Ti3Pt3PbSi2 (Imm2)

Ti3Pt3PbSi2 was derived from Ti3Pt3GeSi2 (Imm2; itself made from TiPtSi by substitution) by replacing Ge by Pb.

Our DFT code relaxed the cell in r2SCAN, with our DFT code's soft PAW datasets, plane waves to 500 eV, Gaussian smearing of 0.02 eV. That geometry also served for the hybrid HSE06 (VASP).

Computing times, on virtual CPUs of a shared AMD EPYC server
Method | k-points | One run
r2SCAN (our DFT code) | 7×7×7 | 1.7 min on 1 CPU
LAK (VASP) | 7×7×7 | not given
HSE06 (VASP) | 4×4×4 | not given
sX-LDA (VASP) | 4×4×4 | not given
One run is the wall time to compute the 9-atom cell from scratch, at fixed geometry with those k-points, plus any analysis of its bands, orbitals and charges, which differs between methods.

Spin-orbit coupling is left out of the properties listed below, though the crystal holds Pb and Pt. For the thermal conductivity, force constants were fitted to randomly displaced supercells, with k-meshes of their own, for the phonons' Boltzmann equation with three-phonon, four-phonon and isotope scattering. The crystal is perfect, ordered and at its 0 K volume, and conduction and scattering by electrons are left out. With r2SCAN or PBEsol, half of about 90 measured crystals came within a fifth and nine in ten within a factor of 2, not counting the softest and most anharmonic, for which no value is given. A random alloy can conduct several times less than an ordered one, and tens of times less if its masses differ widely. A learned potential lacks long-range dipole forces, and is typically 10 to 25% from DFT.

Method | Band gap (eV) | Formation energy (eV/atom) | Volume per atom (Å³) | Mean lattice thermal conductivity at 300 K (W/(m K))
r2SCAN | 1.07 | −0.902 | 18.08 | 12.4
HSE06 | 1.48 | n/a | n/a | n/a

In r2SCAN the gap is indirect; the valence edge is mainly Ti d; the conduction edge is mainly Ti d. BEEF-vdW in the program VASP disagrees on the formation energy, giving −0.670 eV/atom.

At 0 K, r2SCAN finds no imaginary vibration at the zone centre.

The crystal is orthorhombic (Imm2). Its primitive cell in fractional coordinates:
a, b, c = 4.233, 6.035, 7.36 Å; α, β, γ = 65.79°, 106.71°, 90°
Si 0.1673 0.8341 0.3346
Si 0.8327 0.1687 0.6654
Ti 0.8309 0.6775 0.6617
Ti 0.1691 0.3392 0.3383
Ti 0.5 0.9892 0
Pb 0.5 0.498 0
Pt 0.677 0.5873 0.354
Pt 0 0.2148 0
Pt 0.323 0.9413 0.646